Relaxed structures: KNO3

A uniaxial stress strained KNO3 along [1-100]. Positive strain is tensile. Indices refer to the conventional cell of the ordered crystal (R3m). The atoms and the rest of the lattice relaxed, so that the only stress is the imposed one.

KNO3 (R3m), relaxed in LDA (SIESTA) (doubtful: it relaxed to a cell whose proportions differ from the given one's by over 8%):
{"group": "R3m", "cell": {"a": 5.354, "c": 7.973}, "sites": [["K", "3a", 0, 0, 0.0261], ["N", "3a", 0, 0, 0.4477], ["O", "9b", 0.0593, 0.5296, 0.1122]]}

KNO3 (R3m), +1% uniaxial strain along [1-100], relaxed in PBE (VASP):
{"group": "Cm", "cell": {"a": 7.012, "b": 5.503, "c": 4.511, "beta": 107.12}, "sites": [["K", "2a", 0.0083, 0, 0.9927], ["N", "2a", 0.4515, 0, 0.5481], ["O", "2a", 0.0811, 0.5, 0.8131], ["O", "4b", 0.3848, 0.1999, 0.4178]]}

KNO3 (R3m), +1% uniaxial strain along [1-100], relaxed in LDA (SIESTA) (doubtful: it relaxed to a cell whose proportions differ from the given one's by over 8%):
{"group": "Cm", "cell": {"a": 6.101, "b": 5.336, "c": 4.119, "beta": 99.92}, "sites": [["K", "2a", 0.0277, 0, 0.9748], ["N", "2a", 0.4473, 0, 0.5519], ["O", "2a", 0.0798, 0.5, 0.8265], ["O", "4b", 0.3778, 0.2063, 0.4182]]}

KNO3 (R3m), +2% uniaxial strain along [1-100], relaxed in PBE (VASP):
{"group": "Cm", "cell": {"a": 6.98, "b": 5.486, "c": 4.544, "beta": 106.54}, "sites": [["K", "2a", 0.0088, 0, 0.9931], ["N", "2a", 0.4513, 0, 0.5479], ["O", "2a", 0.0791, 0.5, 0.811], ["O", "4b", 0.3856, 0.2005, 0.4188]]}

KNO3 (R3m), +2% uniaxial strain along [1-100], relaxed in LDA (SIESTA) (doubtful: it relaxed to a cell whose proportions differ from the given one's by over 8%):
{"group": "Cm", "cell": {"a": 6.051, "b": 5.32, "c": 4.163, "beta": 99.38}, "sites": [["K", "2a", 0.0283, 0, 0.9747], ["N", "2a", 0.4471, 0, 0.5517], ["O", "2a", 0.0768, 0.5, 0.8253], ["O", "4b", 0.3792, 0.207, 0.4189]]}

KNO3 (R3m), +3% uniaxial strain along [1-100], relaxed in PBE (VASP) (doubtful):
{"group": "Cm", "cell": {"a": 6.957, "b": 5.47, "c": 4.575, "beta": 105.99}, "sites": [["K", "2a", 0.0089, 0, 0.9937], ["N", "2a", 0.4512, 0, 0.5476], ["O", "2a", 0.0774, 0.5, 0.8088], ["O", "4b", 0.3865, 0.2011, 0.4197]]}

KNO3 (R3m), +3% uniaxial strain along [1-100], relaxed in LDA (SIESTA) (doubtful: it relaxed to a cell whose proportions differ from the given one's by over 8%):
{"group": "Cm", "cell": {"a": 5.997, "b": 5.306, "c": 4.207, "beta": 98.78}, "sites": [["K", "2a", 0.03, 0, 0.9751], ["N", "2a", 0.4466, 0, 0.5514], ["O", "2a", 0.0734, 0.5, 0.8239], ["O", "4b", 0.3802, 0.2076, 0.4195]]}

KNO3 (R3m), +3% uniaxial strain along [1-100], other dimensions held, relaxed in PBE (VASP):
{"group": "Cm", "cell": {"a": 7.092, "b": 5.522, "c": 4.546, "beta": 106.16}, "sites": [["K", "2a", 0.0078, 0, 0.9942], ["N", "2a", 0.4516, 0, 0.5476], ["O", "2a", 0.0788, 0.5, 0.8077], ["O", "4b", 0.3862, 0.1992, 0.4199]]}

KNO3 (R3m), +3% uniaxial strain along [1-100], other dimensions held, relaxed in LDA (SIESTA) (doubtful: it relaxed to a cell whose proportions differ from the given one's by over 8%):
{"group": "Cm", "cell": {"a": 6.198, "b": 5.355, "c": 4.148, "beta": 98.94}, "sites": [["K", "2a", 0.0259, 0, 0.9767], ["N", "2a", 0.4477, 0, 0.5514], ["O", "2a", 0.0791, 0.5, 0.8196], ["O", "4b", 0.3789, 0.2056, 0.4209]]}
